Relaxed structures: SnSiO4

The Si and Sn atoms of SnSiO4 were arranged in different patterns on the sites that they share. All patterns used one cell of 24 atoms with 8 of these sites, and the atoms and the lattice relaxed.

SnSiO4 (Cmmm), Pm order with 67% unlike pairs, relaxed in PBEsol (Quantum ESPRESSO):
{"group": "Cmmm", "cell": {"a": 6.273, "b": 6.435, "c": 2.954}, "sites": [["O", "4g", 0.2194, 0.5, 0], ["O", "4j", 0, 0.177, 0.5], ["Si", "2a", 0, 0, 0], ["Sn", "2c", 0, 0.5, 0.5]]}

SnSiO4 (C2/m), relaxed in PBEsol (Quantum ESPRESSO):
{"group": "C2/m", "cell": {"a": 8.875, "b": 5.921, "c": 9.102, "beta": 91.3}, "sites": [["O", "4i", 0.0881, 0, 0.4136], ["O", "4i", 0.0957, 0.5, 0.4141], ["O", "4i", 0.1016, 0, 0.8863], ["O", "4i", 0.1132, 0.5, 0.9049], ["O", "8j", 0.1447, 0.2241, 0.6381], ["O", "8j", 0.1565, 0.2813, 0.1752], ["Si", "4h", 0, 0.243, 0.5], ["Si", "4i", 0.2493, 0.5, 0.2691], ["Sn", "4g", 0, 0.2498, 0], ["Sn", "4i", 0.2471, 0.5, 0.7313]]}

SnSiO4 (Pmn21), Pm order with 33% unlike pairs, relaxed in PBEsol (Quantum ESPRESSO):
{"group": "Pmn2_1", "cell": {"a": 2.961, "b": 9.099, "c": 4.427}, "sites": [["O", "2a", 0, 0.0368, 0.2937], ["O", "2a", 0, 0.2487, 0.7291], ["O", "2a", 0, 0.5217, 0.2982], ["O", "2a", 0, 0.6945, 0.6744], ["Si", "2a", 0, 0.3916, 0], ["Sn", "2a", 0, 0.8563, 0.0045]]}
